Relaxed structures: Sc4PtAu3

One point defect at a time was put into Sc4PtAu3: Au-on-Sc antisite (next to 4 Au, 4 Pt and 6 Sc); Au-on-Sc antisite (next to 6 Au, 2 Pt and 6 Sc). The perfect cell has 32 atoms. Its lattice was held, and the atoms relaxed.

A neutral Au-on-Sc antisite (next to 4 Au, 4 Pt and 6 Sc) in Sc4PtAu3 (Pmmm), 32-atom cell, relaxed in r2SCAN:
{"group": "Fmmm", "cell": {"a": 9.499, "b": 13.466, "c": 18.962}, "sites": [["Au", "4a", 0, 0, 0], ["Au", "16k", 0.25, 0.1172, 0.25], ["Au", "16m", 0, 0.1233, 0.1394], ["Au", "16m", 0, 0.1293, 0.3796], ["Pt", "16o", 0.2119, 0.144, 0.5], ["Sc", "4b", 0, 0, 0.5], ["Sc", "8c", 0, 0.25, 0.25], ["Sc", "8h", 0, 0.2166, 0], ["Sc", "8i", 0, 0, 0.2621], ["Sc", "16j", 0.25, 0.25, 0.1244], ["Sc", "16n", 0.2366, 0, 0.1055]]}

A neutral Au-on-Sc antisite (next to 4 Au, 4 Pt and 6 Sc) in Sc4PtAu3 (Pmmm), 32-atom cell, relaxed in PBEsol:
{"group": "Fmmm", "cell": {"a": 9.422, "b": 13.353, "c": 18.818}, "sites": [["Au", "4a", 0, 0, 0], ["Au", "16k", 0.25, 0.1169, 0.25], ["Au", "16m", 0, 0.1222, 0.1392], ["Au", "16m", 0, 0.1301, 0.3801], ["Pt", "16o", 0.2128, 0.1437, 0.5], ["Sc", "4b", 0, 0, 0.5], ["Sc", "8c", 0, 0.25, 0.25], ["Sc", "8h", 0, 0.2164, 0], ["Sc", "8i", 0, 0, 0.2624], ["Sc", "16j", 0.25, 0.25, 0.1246], ["Sc", "16n", 0.2377, 0, 0.106]]}

A neutral Au-on-Sc antisite (next to 6 Au, 2 Pt and 6 Sc) in Sc4PtAu3 (Pmmm), 32-atom cell, relaxed in r2SCAN:
{"group": "Fmm2", "cell": {"a": 9.499, "b": 13.466, "c": 18.962}, "sites": [["Au", "4a", 0, 0, 0.6195], ["Au", "8c", 0, 0.1217, 0.484], ["Au", "8c", 0, 0.1244, 0.0074], ["Au", "16e", 0.2109, 0.1437, 0.1247], ["Au", "16e", 0.2473, 0.1133, 0.3755], ["Pt", "8c", 0, 0.1271, 0.7658], ["Pt", "8c", 0, 0.1431, 0.2451], ["Sc", "4a", 0, 0, 0.1372], ["Sc", "4a", 0, 0, 0.35], ["Sc", "4a", 0, 0, 0.8821], ["Sc", "8b", 0.25, 0.25, 0.2549], ["Sc", "8b", 0.25, 0.25, 0.4957], ["Sc", "8c", 0, 0.212, 0.63], ["Sc", "8c", 0, 0.2495, 0.3731], ["Sc", "8d", 0.2203, 0, 0.7369], ["Sc", "8d", 0.2403, 0, 0.5121]]}

A neutral Au-on-Sc antisite (next to 6 Au, 2 Pt and 6 Sc) in Sc4PtAu3 (Pmmm), 32-atom cell, relaxed in PBEsol:
{"group": "Fmm2", "cell": {"a": 9.422, "b": 13.353, "c": 18.818}, "sites": [["Au", "4a", 0, 0, 0.6213], ["Au", "8c", 0, 0.1208, 0.4842], ["Au", "8c", 0, 0.1252, 0.0077], ["Au", "16e", 0.2121, 0.1434, 0.1248], ["Au", "16e", 0.2475, 0.1133, 0.3754], ["Pt", "8c", 0, 0.1254, 0.765], ["Pt", "8c", 0, 0.1432, 0.2448], ["Sc", "4a", 0, 0, 0.1365], ["Sc", "4a", 0, 0, 0.3508], ["Sc", "4a", 0, 0, 0.8822], ["Sc", "8b", 0.25, 0.25, 0.255], ["Sc", "8b", 0.25, 0.25, 0.4955], ["Sc", "8c", 0, 0.2129, 0.6293], ["Sc", "8c", 0, 0.2497, 0.373], ["Sc", "8d", 0.2242, 0, 0.7374], ["Sc", "8d", 0.2408, 0, 0.5122]]}
